Computed properties of CsK3S2 (Ibam)

This crystal was modelled from CsRb3S2 (P-4m2) by replacing Rb by K, then rearranging the K and Cs atoms into a pattern of space group Ibam.

HSE06: hybrid DFT (VASP), gave the structure
r2SCAN: meta-GGA DFT (VASP), relaxed for itself
MACE-MPA-0: machine-learned potential, relaxed for itself
SCAN: meta-GGA DFT (VASP), at the HSE06 geometry

Computing times, on virtual CPUs of a shared Intel Xeon server
Method | k-points | One run
HSE06 (VASP) | 2×2×2 | 5.8 min on 6 CPUs
r2SCAN (VASP) | 4×4×4 | 3.2 min on 4 CPUs
SCAN (VASP) | 4×4×4 | 8.2 min on 2 CPUs
MN15-L (VASP) | 4×4×4 | 15 min on 8 CPUs
PBE0 (VASP) | 2×2×2 | 2.2 min on 8 CPUs
MACE-MPA-0 | n/a | under 1 s on 1 CPU
One run is the wall time to compute the 12-atom cell from scratch, at fixed geometry with those k-points, plus any analysis of its bands, orbitals and charges, which differs between methods. Semilocal runs correct the energies, forces and stresses of HSE06 (VASP) for a coarse k-mesh, and a single run's time leaves them out.

The formation energy's elemental references include the S8 molecule. The HSE06 k-mesh is coarse, which can put its gap about 0.05 eV off.

The crystal is orthorhombic, Ibam (No. 72), with a = 7.628 Å, b = 15.224 Å, c = 7.640 Å. Its sites are S 8j (0.232, 0.1311, 0); K 8g (0, 0.2504, 1/4), 4a (0, 0, 1/4); Cs 4b (0, 1/2, 1/4).

At 0 K, MACE-MPA-0 finds no imaginary vibration in a supercell of 48 atoms.

Property | Method and value
Band gap (eV) | HSE06 gives 3.10, r2SCAN gives 2.56, SCAN gives 2.48
Formation energy (eV/atom) | HSE06 gives −1.104, r2SCAN gives −1.238, MACE-MPA-0 gives −1.037
Volume per atom (Å³) | HSE06 gives 36.97, r2SCAN gives 36.71, MACE-MPA-0 gives 37.75
Bulk modulus (GPa) | MACE-MPA-0 gives 16
Harmonic-mean electron mass (m_e) | r2SCAN gives 0.377

In HSE06 the gap is direct in this ordered cell; the valence edge is mainly S p; the conduction edge is mainly S s and K s. MN15-L typically makes a semiconductor's gap 0.5 eV too narrow. MN15-L in the program VASP disagrees on the band gap, giving 1.61 eV.